Relaxed structures: InGa3PAs3

In InGa3PAs3, one Ga atom in 12 (next to 2 As and 2 P) was replaced by Al, Si or Ge. All runs used one cell of 32 atoms, in which the atoms and the lattice relaxed.

InGa3PAs3 (Amm2), relaxed in r2SCAN+D3(BJ)-ATM:
{"group": "Amm2", "cell": {"a": 4.029, "b": 8.079, "c": 11.428}, "sites": [["As", "2b", 0.5, 0, 0.3641], ["As", "4d", 0, 0.2399, 0.13], ["Ga", "2a", 0, 0, 0.9958], ["Ga", "4e", 0.5, 0.245, 0.752], ["In", "2a", 0, 0, 0.5011], ["P", "2b", 0.5, 0, 0.8749]]}

InGa3PAs3 (Amm2), relaxed in HISS:
{"group": "Amm2", "cell": {"a": 4.023, "b": 8.057, "c": 11.415}, "sites": [["As", "2b", 0.5, 0, 0.3648], ["As", "4d", 0, 0.2403, 0.1298], ["Ga", "2a", 0, 0, 0.9958], ["Ga", "4e", 0.5, 0.2453, 0.752], ["In", "2a", 0, 0, 0.501], ["P", "2b", 0.5, 0, 0.8748]]}

InGa3PAs3 (Amm2), relaxed in HSE06:
{"group": "Amm2", "cell": {"a": 4.052, "b": 8.117, "c": 11.496}, "sites": [["As", "2b", 0.5, 0, 0.3645], ["As", "4d", 0, 0.2405, 0.1298], ["Ga", "2a", 0, 0, 0.996], ["Ga", "4e", 0.5, 0.2449, 0.752], ["In", "2a", 0, 0, 0.5007], ["P", "2b", 0.5, 0, 0.875]]}

Al substituting for Ga (next to 2 As and 2 P) in InGa3PAs3 (Amm2), 1 in 12, relaxed in r2SCAN:
{"group": "Imm2", "cell": {"a": 8.106, "b": 16.178, "c": 11.472}, "sites": [["Al", "2a", 0, 0, 0.0045], ["As", "4c", 0.2392, 0, 0.87], ["As", "4c", 0.2401, 0.5, 0.87], ["As", "4d", 0, 0.125, 0.6359], ["As", "4d", 0, 0.3751, 0.6357], ["As", "8e", 0.2401, 0.2499, 0.87], ["Ga", "2b", 0, 0.5, 0.004], ["Ga", "4d", 0, 0.2501, 0.0041], ["Ga", "8e", 0.2449, 0.375, 0.2479], ["Ga", "8e", 0.2453, 0.1251, 0.2481], ["In", "2a", 0, 0, 0.4991], ["In", "2b", 0, 0.5, 0.4984], ["In", "4d", 0, 0.25, 0.4992], ["P", "4d", 0, 0.125, 0.1252], ["P", "4d", 0, 0.375, 0.125]]}

Al substituting for Ga (next to 2 As and 2 P) in InGa3PAs3 (Amm2), 1 in 12, relaxed in PBEsol:
{"group": "Imm2", "cell": {"a": 8.088, "b": 16.146, "c": 11.437}, "sites": [["Al", "2a", 0, 0, 0.9951], ["As", "4c", 0.2392, 0, 0.1302], ["As", "4c", 0.2399, 0.5, 0.13], ["As", "4d", 0, 0.125, 0.3641], ["As", "4d", 0, 0.3751, 0.3643], ["As", "8e", 0.2399, 0.2499, 0.1299], ["Ga", "2b", 0, 0.5, 0.9957], ["Ga", "4d", 0, 0.2501, 0.9957], ["Ga", "8e", 0.2443, 0.375, 0.7523], ["Ga", "8e", 0.2447, 0.1251, 0.752], ["In", "2a", 0, 0, 0.5009], ["In", "2b", 0, 0.5, 0.5017], ["In", "4d", 0, 0.25, 0.5008], ["P", "4d", 0, 0.1252, 0.8747], ["P", "4d", 0, 0.375, 0.8752]]}

Al substituting for Ga (next to 2 As and 2 P) in InGa3PAs3 (Amm2), 1 in 12, relaxed in HISS:
{"group": "Imm2", "cell": {"a": 8.056, "b": 16.094, "c": 11.419}, "sites": [["Al", "2a", 0, 0, 0.0046], ["As", "4c", 0.2398, 0, 0.8699], ["As", "4c", 0.2404, 0.5, 0.8702], ["As", "4d", 0, 0.125, 0.6353], ["As", "4d", 0, 0.3751, 0.6352], ["As", "8e", 0.2404, 0.2499, 0.8703], ["Ga", "2b", 0, 0.5, 0.004], ["Ga", "4d", 0, 0.2501, 0.0041], ["Ga", "8e", 0.2448, 0.375, 0.2478], ["Ga", "8e", 0.2452, 0.1251, 0.2482], ["In", "2a", 0, 0, 0.4992], ["In", "2b", 0, 0.5, 0.4985], ["In", "4d", 0, 0.25, 0.4993], ["P", "4d", 0, 0.1253, 0.1254], ["P", "4d", 0, 0.375, 0.1249]]}

Al substituting for Ga (next to 2 As and 2 P) in InGa3PAs3 (Amm2), 1 in 12, relaxed in HSE06:
{"group": "Imm2", "cell": {"a": 8.115, "b": 16.207, "c": 11.498}, "sites": [["Al", "2a", 0, 0, 0.0047], ["As", "4c", 0.2393, 0, 0.8703], ["As", "4c", 0.2404, 0.5, 0.8702], ["As", "4d", 0, 0.125, 0.6354], ["As", "4d", 0, 0.3751, 0.6352], ["As", "8e", 0.2404, 0.25, 0.8702], ["Ga", "2b", 0, 0.5, 0.0041], ["Ga", "4d", 0, 0.2501, 0.0042], ["Ga", "8e", 0.2449, 0.3751, 0.248], ["Ga", "8e", 0.2451, 0.1251, 0.248], ["In", "2a", 0, 0, 0.4991], ["In", "2b", 0, 0.5, 0.4985], ["In", "4d", 0, 0.25, 0.4992], ["P", "4d", 0, 0.1249, 0.125], ["P", "4d", 0, 0.375, 0.1251]]}

Si substituting for Ga (next to 2 As and 2 P) in InGa3PAs3 (Amm2), 1 in 12, relaxed in r2SCAN:
{"group": "Imm2", "cell": {"a": 8.129, "b": 16.192, "c": 11.484}, "sites": [["As", "4c", 0.2358, 0, 0.8738], ["As", "4c", 0.239, 0.5, 0.8712], ["As", "4d", 0, 0.1246, 0.6365], ["As", "4d", 0, 0.3741, 0.6354], ["As", "8e", 0.2412, 0.2515, 0.869], ["Ga", "2b", 0, 0.5, 0.0061], ["Ga", "4d", 0, 0.2509, 0.0017], ["Ga", "8e", 0.2455, 0.1231, 0.247], ["Ga", "8e", 0.246, 0.3738, 0.2486], ["In", "2a", 0, 0, 0.4988], ["In", "2b", 0, 0.5, 0.5017], ["In", "4d", 0, 0.249, 0.4986], ["P", "4d", 0, 0.1209, 0.1209], ["P", "4d", 0, 0.3752, 0.1274], ["Si", "2a", 0, 0, 0.004]]}

Si substituting for Ga (next to 2 As and 2 P) in InGa3PAs3 (Amm2), 1 in 12, relaxed in PBEsol:
{"group": "Imm2", "cell": {"a": 8.113, "b": 16.161, "c": 11.443}, "sites": [["As", "4c", 0.2359, 0, 0.8738], ["As", "4c", 0.2388, 0.5, 0.8713], ["As", "4d", 0, 0.1245, 0.6366], ["As", "4d", 0, 0.3739, 0.6354], ["As", "8e", 0.2411, 0.2518, 0.869], ["Ga", "2b", 0, 0.5, 0.0067], ["Ga", "4d", 0, 0.2511, 0.0021], ["Ga", "8e", 0.2446, 0.1229, 0.2465], ["Ga", "8e", 0.2457, 0.3736, 0.2489], ["In", "2a", 0, 0, 0.4986], ["In", "2b", 0, 0.5, 0.5019], ["In", "4d", 0, 0.2489, 0.4985], ["P", "4d", 0, 0.121, 0.1203], ["P", "4d", 0, 0.3753, 0.1278], ["Si", "2a", 0, 0, 0.004]]}

Ge substituting for Ga (next to 2 As and 2 P) in InGa3PAs3 (Amm2), 1 in 12, relaxed in r2SCAN:
{"group": "Imm2", "cell": {"a": 8.118, "b": 16.261, "c": 11.51}, "sites": [["As", "4c", 0.2401, 0.5, 0.1302], ["As", "4c", 0.2453, 0, 0.1329], ["As", "4d", 0, 0.1247, 0.3644], ["As", "4d", 0, 0.3743, 0.3637], ["As", "8e", 0.2401, 0.2494, 0.1298], ["Ga", "2b", 0, 0.5, 0.996], ["Ga", "4d", 0, 0.2506, 0.9962], ["Ga", "8e", 0.2438, 0.3741, 0.7537], ["Ga", "8e", 0.2456, 0.1255, 0.7505], ["Ge", "2a", 0, 0, 0.996], ["In", "2a", 0, 0, 0.5011], ["In", "2b", 0, 0.5, 0.498], ["In", "4d", 0, 0.2498, 0.5008], ["P", "4d", 0, 0.1285, 0.8718], ["P", "4d", 0, 0.3751, 0.8766]]}

Ge substituting for Ga (next to 2 As and 2 P) in InGa3PAs3 (Amm2), 1 in 12, relaxed in PBEsol:
{"group": "Imm2", "cell": {"a": 8.104, "b": 16.218, "c": 11.474}, "sites": [["As", "4c", 0.2398, 0.5, 0.8701], ["As", "4c", 0.2453, 0, 0.8675], ["As", "4d", 0, 0.1247, 0.6359], ["As", "4d", 0, 0.3742, 0.6364], ["As", "8e", 0.2402, 0.2496, 0.87], ["Ga", "2b", 0, 0.5, 0.0046], ["Ga", "4d", 0, 0.2505, 0.0038], ["Ga", "8e", 0.2432, 0.374, 0.2464], ["Ga", "8e", 0.245, 0.1252, 0.2492], ["Ge", "2a", 0, 0, 0.0038], ["In", "2a", 0, 0, 0.4989], ["In", "2b", 0, 0.5, 0.5023], ["In", "4d", 0, 0.2496, 0.4992], ["P", "4d", 0, 0.1275, 0.1274], ["P", "4d", 0, 0.3749, 0.1235]]}

Ge substituting for Ga (next to 2 As and 2 P) in InGa3PAs3 (Amm2), 1 in 12, relaxed in r2SCAN+D3(BJ)-ATM:
{"group": "Imm2", "cell": {"a": 8.088, "b": 16.202, "c": 11.467}, "sites": [["As", "4c", 0.2399, 0.5, 0.8697], ["As", "4c", 0.245, 0, 0.8671], ["As", "4d", 0, 0.1247, 0.6357], ["As", "4d", 0, 0.3743, 0.6365], ["As", "8e", 0.2399, 0.2494, 0.8702], ["Ga", "2b", 0, 0.5, 0.0041], ["Ga", "4d", 0, 0.2506, 0.0039], ["Ga", "8e", 0.2436, 0.3741, 0.2463], ["Ga", "8e", 0.2453, 0.1255, 0.2495], ["Ge", "2a", 0, 0, 0.0041], ["In", "2a", 0, 0, 0.4988], ["In", "2b", 0, 0.5, 0.502], ["In", "4d", 0, 0.2497, 0.4992], ["P", "4d", 0, 0.1285, 0.1282], ["P", "4d", 0, 0.3751, 0.1233]]}

Ge substituting for Ga (next to 2 As and 2 P) in InGa3PAs3 (Amm2), 1 in 12, relaxed in HSE06:
{"group": "Imm2", "cell": {"a": 8.121, "b": 16.309, "c": 11.531}, "sites": [["As", "4c", 0.2405, 0.5, 0.1303], ["As", "4c", 0.2444, 0, 0.1326], ["As", "4d", 0, 0.1248, 0.3651], ["As", "4d", 0, 0.3744, 0.3644], ["As", "8e", 0.2402, 0.2494, 0.1296], ["Ga", "2b", 0, 0.5, 0.9959], ["Ga", "4d", 0, 0.2509, 0.9956], ["Ga", "8e", 0.2439, 0.3741, 0.7535], ["Ga", "8e", 0.2455, 0.1256, 0.7506], ["Ge", "2a", 0, 0, 0.9952], ["In", "2a", 0, 0, 0.501], ["In", "2b", 0, 0.5, 0.4984], ["In", "4d", 0, 0.2498, 0.5008], ["P", "4d", 0, 0.1287, 0.8721], ["P", "4d", 0, 0.3753, 0.8765]]}
